Relaxed structures: MnPd

Hydrostatic pressure was applied to MnPd. The atoms and the lattice relaxed at each pressure.

MnPd (C2/m), spin-polarized, relaxed in PBEsol (VASP):
{"group": "C2/m", "cell": {"a": 4.584, "b": 2.903, "c": 4.429, "beta": 107.72}, "sites": [["Mn", "2a", 0, 0, 0], ["Pd", "2d", 0, 0.5, 0.5]]}

MnPd (C2/m), at 3 GPa, spin-polarized, relaxed in PBEsol (VASP):
{"group": "C2/m", "cell": {"a": 4.555, "b": 2.876, "c": 4.413, "beta": 107.74}, "sites": [["Mn", "2a", 0, 0, 0], ["Pd", "2d", 0, 0.5, 0.5]]}

MnPd (C2/m), at 6 GPa, spin-polarized, relaxed in PBEsol (VASP):
{"group": "C2/m", "cell": {"a": 4.527, "b": 2.852, "c": 4.399, "beta": 107.76}, "sites": [["Mn", "2a", 0, 0, 0], ["Pd", "2d", 0, 0.5, 0.5]]}

MnPd (C2/m), at 12 GPa, spin-polarized, relaxed in PBEsol (VASP):
{"group": "C2/m", "cell": {"a": 4.485, "b": 2.803, "c": 4.378, "beta": 107.9}, "sites": [["Mn", "2a", 0, 0, 0], ["Pd", "2d", 0, 0.5, 0.5]]}
